Relaxed structures: HfCoNiSi2

Films of HfCoNiSi2 with (010) faces were cut to different thicknesses. Each has the bulk's composition, and bare surfaces. Indices refer to the conventional cell of the ordered crystal (C2/m). On the tetragonal axes of the simpler crystal in which Co and Ni aren't told apart, (010) is of the type {100}. The in-plane lattice was held at the bulk's, and all atoms relaxed.

The (010) surface of HfCoNiSi2 (C2/m), 3.7 Å film, relaxed in r2SCAN:
20
Lattice="7.3977 0.0046 0 -3.6914 9.6436 0 0 0 14.8451" pbc="T T F"
Si 3.668 1.788 6.018
Si 0.039 7.86 6.018
Si 0.012 1.221 6.253
Si 3.694 8.427 6.253
Ni 5.669 2.551 6.513
Ni -1.962 7.097 6.513
Co 1.72 2.545 6.657
Co 1.986 7.103 6.657
Hf 0.3 4.803 7.36
Hf 3.406 4.845 7.36
Hf 5.252 0.023 7.485
Hf -1.546 9.625 7.485
Co 3.832 2.282 8.188
Co -0.126 7.366 8.188
Ni -0.117 2.276 8.332
Ni 3.823 7.373 8.332
Si 5.54 3.605 8.592
Si -1.834 6.043 8.592
Si 1.884 3.039 8.827
Si 1.822 6.61 8.827

The (010) surface of HfCoNiSi2 (C2/m), 3.7 Å film, relaxed in PBEsol:
20
Lattice="7.3837 0.0032 0 -3.6861 9.6156 0 0 0 14.8451" pbc="T T F"
Si 3.676 1.622 6.071
Si 0.021 7.997 6.071
Si 0.005 1.239 6.238
Si 3.692 8.38 6.238
Ni 5.625 2.527 6.537
Ni -1.928 7.092 6.537
Co 1.755 2.51 6.636
Co 1.943 7.108 6.636
Hf 0.221 4.818 7.292
Hf 3.477 4.8 7.292
Hf 2.064 0.011 7.553
Hf 1.634 9.608 7.553
Co 3.786 2.301 8.209
Co -0.088 7.318 8.209
Ni -0.085 2.284 8.308
Ni 3.782 7.335 8.308
Si 5.536 3.572 8.607
Si -1.838 6.047 8.607
Si 1.865 3.189 8.774
Si 1.833 6.43 8.774

The (010) surface of HfCoNiSi2 (C2/m), 5.5 Å film, relaxed in r2SCAN:
30
Lattice="7.3977 0.0046 0 -3.6914 9.6436 0 0 0 16.6902" pbc="T T F"
Si 0.041 1.195 6.278
Si 3.668 1.223 6.311
Si 0.038 8.425 6.311
Si 3.666 8.453 6.278
Co 1.843 2.417 6.544
Co 1.863 7.231 6.544
Ni 5.56 2.335 6.585
Ni -1.854 7.313 6.585
Hf 0.05 4.792 6.755
Hf 3.657 4.856 6.755
Hf 1.882 0.125 8.345
Ni -0.003 2.272 8.345
Co 3.711 2.283 8.345
Si 1.871 3.59 8.345
Si 5.538 3.644 8.345
Si -1.832 6.004 8.345
Si 1.836 6.058 8.345
Co -0.004 7.365 8.345
Ni 3.71 7.376 8.345
Hf 1.825 9.523 8.345
Hf 0.05 4.792 9.935
Hf 3.657 4.856 9.935
Ni 5.56 2.335 10.105
Co 1.843 2.417 10.146
Co 1.863 7.231 10.146
Ni -1.854 7.313 10.105
Si 0.041 1.195 10.412
Si 3.668 1.223 10.379
Si 0.038 8.425 10.379
Si 3.666 8.453 10.412

The (010) surface of HfCoNiSi2 (C2/m), 5.5 Å film, relaxed in PBEsol:
30
Lattice="7.3837 0.0032 0 -3.6861 9.6156 0 0 0 16.6902" pbc="T T F"
Si 0.043 1.197 6.281
Si 3.659 1.217 6.316
Si 0.039 8.402 6.316
Si 3.655 8.422 6.281
Co 1.841 2.422 6.54
Co 1.856 7.197 6.54
Ni 5.548 2.331 6.583
Ni -1.851 7.288 6.583
Hf 0.048 4.776 6.752
Hf 3.65 4.843 6.752
Hf 1.873 0.109 8.345
Ni -0.002 2.261 8.345
Co 3.704 2.272 8.345
Si 1.867 3.584 8.345
Si 5.528 3.632 8.345
Si -1.83 5.987 8.345
Si 1.83 6.035 8.345
Co -0.007 7.347 8.345
Ni 3.7 7.358 8.345
Hf 1.825 9.51 8.345
Hf 0.048 4.776 9.938
Hf 3.65 4.843 9.938
Ni 5.548 2.331 10.107
Co 1.841 2.422 10.15
Co 1.856 7.197 10.15
Ni -1.851 7.288 10.107
Si 0.043 1.197 10.409
Si 3.659 1.217 10.374
Si 0.039 8.402 10.374
Si 3.655 8.422 10.409

The (010) surface of HfCoNiSi2 (C2/m), 7.4 Å film, relaxed in r2SCAN:
40
Lattice="7.3977 0.0046 0 -3.6914 9.6436 0 0 0 18.5353" pbc="T T F"
Si 0.069 1.208 6.292
Si 3.626 1.254 6.298
Si 0.08 8.394 6.298
Si 3.638 8.44 6.292
Ni 5.563 2.278 6.59
Co 1.826 2.522 6.57
Co 1.88 7.126 6.57
Ni -1.857 7.37 6.59
Hf 3.519 4.773 6.733
Hf 0.187 4.875 6.733
Hf 1.856 0.057 8.231
Hf 1.851 9.591 8.231
Co 3.695 2.43 8.285
Si 5.558 3.68 8.31
Si -1.852 5.968 8.31
Co 0.012 7.218 8.285
Ni 0 2.364 8.351
Ni 3.706 7.284 8.351
Si 1.833 3.645 8.472
Si 1.874 6.003 8.472
Si 3.719 1.181 10.063
Si -0.013 8.467 10.063
Si -0.006 1.146 10.226
Ni 5.552 2.462 10.185
Ni -1.846 7.186 10.185
Si 3.713 8.502 10.226
Co 1.857 2.397 10.25
Hf 3.696 4.769 10.304
Hf 0.01 4.879 10.304
Co 1.849 7.252 10.25
Hf 2.033 0.054 11.802
Hf 1.673 9.594 11.802
Ni -0.011 2.548 11.946
Ni 3.717 7.1 11.946
Co 3.726 2.304 11.965
Co -0.02 7.344 11.965
Si 1.926 3.572 12.238
Si 5.483 3.619 12.243
Si -1.777 6.03 12.243
Si 1.78 6.076 12.238

The (010) surface of HfCoNiSi2 (C2/m), 7.4 Å film, relaxed in PBEsol:
40
Lattice="7.3837 0.0032 0 -3.6861 9.6156 0 0 0 18.5353" pbc="T T F"
Si 0.07 1.209 6.292
Si 3.621 1.242 6.308
Si 0.076 8.376 6.308
Si 3.628 8.41 6.292
Ni 5.552 2.288 6.583
Co 1.828 2.517 6.574
Co 1.87 7.101 6.574
Ni -1.855 7.331 6.583
Hf 3.529 4.766 6.743
Hf 0.168 4.853 6.743
Hf 1.85 0.05 8.231
Hf 1.848 9.569 8.231
Ni -0.001 2.354 8.342
Co 3.69 2.419 8.283
Si 5.547 3.668 8.323
Si -1.849 5.951 8.323
Co 0.008 7.199 8.283
Ni 3.698 7.265 8.342
Si 1.831 3.637 8.475
Si 1.867 5.982 8.475
Si 3.71 1.174 10.06
Si -0.012 8.445 10.06
Si -0.006 1.143 10.213
Ni 5.542 2.457 10.193
Ni -1.844 7.162 10.193
Si 3.704 8.476 10.213
Co 1.851 2.392 10.252
Hf 3.691 4.761 10.305
Hf 0.007 4.858 10.305
Co 1.847 7.227 10.252
Hf 2.011 0.045 11.792
Hf 1.686 9.574 11.792
Co 3.713 2.294 11.962
Ni -0.012 2.523 11.952
Ni 3.709 7.096 11.952
Co -0.015 7.325 11.962
Si 1.919 3.569 12.227
Si 5.471 3.602 12.244
Si -1.773 6.017 12.244
Si 1.778 6.05 12.227
